Relaxed structures: RuNi

Films of RuNi with (10-10) faces were cut to different thicknesses. Each has the bulk's composition, and bare surfaces. Indices refer to the conventional cell of the ordered crystal (R-3m). On the cubic axes of the simpler crystal in which Ni and Ru aren't told apart, (10-10) is of the type {211}. The in-plane lattice was held at the bulk's, and all atoms relaxed.

The (10-10) surface of RuNi (R-3m), 3.7 Å film, relaxed in PBEsol (Quantum ESPRESSO):
10
Lattice="12.442 0 0 0 2.5869 0 0 0 15.9878" pbc="T T F"
Ru 2.125 1.293 6.507
Ni 8.302 1.293 6.777
Ni 4.193 0 7.129
Ru 10.321 0 7.42
Ni 0 1.293 7.994
Ru 6.221 1.293 7.994
Ru 2.121 0 8.568
Ni 8.249 0 8.859
Ni 4.14 1.293 9.211
Ru 10.317 1.293 9.481

The (10-10) surface of RuNi (R-3m), 4.5 Å film, relaxed in PBEsol (Quantum ESPRESSO):
12
Lattice="12.442 0 0 0 2.5869 0 0 0 16.7348" pbc="T T F"
Ru 2.197 1.293 6.649
Ni 8.275 1.293 6.822
Ni 4.223 0 7.28
Ru 10.308 0 7.324
Ni 12.426 1.293 7.775
Ru 6.215 1.293 7.981
Ru 2.08 0 8.754
Ni 8.311 0 8.96
Ru 10.428 1.293 9.411
Ni 4.072 1.293 9.455
Ni 0.02 0 9.913
Ru 6.097 0 10.086

The (10-10) surface of RuNi (R-3m), 5.2 Å film, relaxed in PBEsol (Quantum ESPRESSO):
14
Lattice="12.442 0 0 0 2.5869 0 0 0 17.4818" pbc="T T F"
Ru 2.177 1.293 6.576
Ni 8.355 1.293 6.725
Ni 4.168 0 7.345
Ru 10.377 0 7.404
Ni 0.036 1.293 7.875
Ru 6.2 1.293 7.926
Ru 2.074 0 8.741
Ni 8.295 0 8.741
Ni 4.111 1.293 9.607
Ru 10.389 1.293 9.556
Ru 6.212 0 10.078
Ni 12.421 0 10.137
Ni 8.234 1.293 10.757
Ru 1.97 1.293 10.906

The (10-10) surface of RuNi (R-3m), 6.0 Å film, relaxed in PBEsol (Quantum ESPRESSO):
16
Lattice="12.442 0 0 0 2.5869 0 0 0 18.2287" pbc="T T F"
Ru 2.195 1.293 6.606
Ni 8.291 1.293 6.711
Ru 10.334 0 7.262
Ni 4.175 0 7.367
Ni 0.003 1.293 7.916
Ru 6.216 1.293 8.031
Ni 8.33 0 8.74
Ru 1.987 0 8.762
Ni 4.112 1.293 9.489
Ru 10.455 1.293 9.467
Ru 6.226 0 10.198
Ni 12.439 0 10.313
Ni 8.267 1.293 10.862
Ru 2.108 1.293 10.967
Ni 4.151 0 11.518
Ru 10.247 0 11.622
